Tetragonal MgLa2Pt4Sn3 from first principles

MgLa2Pt4Sn3 was built from MgLa2Pt4Al3 (P-4m2) by replacing Al by Sn.

VASP relaxed the cell in r2SCAN, with PBE PAW potentials (Mg, Sn_d, La, Pt), a 450 eV cutoff, Gaussian smearing of 0.1 eV. A copy was also relaxed with PBEsol (GPAW), the machine-learned potential PET-OMat-S and MS2 (VASP).

Computing times, on virtual CPUs of a shared Intel Xeon server
Method | k-points | One run
r2SCAN (VASP) | 8×8×3 | not given
PBEsol (GPAW) | 8×8×3 | 2.9 min on 4 CPUs
MVS (VASP) | 8×8×3 | not given
MS2 (VASP) | 8×8×3 | not given
PET-OMat-S | n/a | under 1 s on 1 CPU
One run is the wall time to compute the 10-atom cell from scratch, at fixed geometry with those k-points, plus any analysis of its bands, orbitals and charges, which differs between methods.

A machine-learned potential finds that this structure, once disturbed, distorts and gains at least 14 meV per atom. Optical values are for the mean permittivity over polarisations, from direct transitions, broadened by 0.1 eV or more, and lack excitons, local fields and phonons. They have a k-mesh of their own (12×12×4), which can leave them a few per cent off. Free electrons have Gaussian fillings of 0.2 eV here, and an assumed damping of 0.1 eV. In tests on known metals, the reflectance of orange or red light was typically 5 points off, but up to 30 in coloured ones such as copper and gold. In tests on known crystals, the index and extinction at 193 nm were typically 0.1 off, and at times 0.6. The density of states is a broadened average over interpolated bands, and can be 20% or more from the value at the Fermi level itself.

The crystal is tetragonal (P-4m2). Its primitive cell in POSCAR format:
MgLa2Pt4Sn3
1.0
3.2358 0 3.2358
3.2358 0 -3.2358
0 10.7183 0
Mg Sn La Pt
1 3 2 4
Direct
0 0 0
0.5 0.5 0
0 0.5 0.6285
0.5 0 0.3715
0 0.5 0.257
0.5 0 0.743
0.5 0.5 0.5
0 0 0.5
0 0.5 0.8709
0.5 0 0.1291

Formation energy (eV/atom): r2SCAN gives −0.991, PBEsol gives −0.895, PET-OMat-S gives −0.892, MS2 gives −0.940
Volume per atom (Å³): r2SCAN gives 22.44, PBEsol gives 21.93, PET-OMat-S gives 22.89, MS2 gives 21.90
Reflectance at 589 nm (%): r2SCAN gives 48.3, PBEsol gives 52.0
Refractive index at 589 nm: r2SCAN gives 2.38, PBEsol gives 2.29
Extinction coefficient at 193 nm: r2SCAN gives 1.87, PBEsol gives 1.87
Density of states at E_F (states/eV per atom): r2SCAN gives 0.50, PBEsol gives 0.55, MS2 gives 0.53

It has no band gap in r2SCAN.

At 0 K, PET-OMat-S finds it unstable, with imaginary vibration at the zone centre (down to 48i cm⁻¹).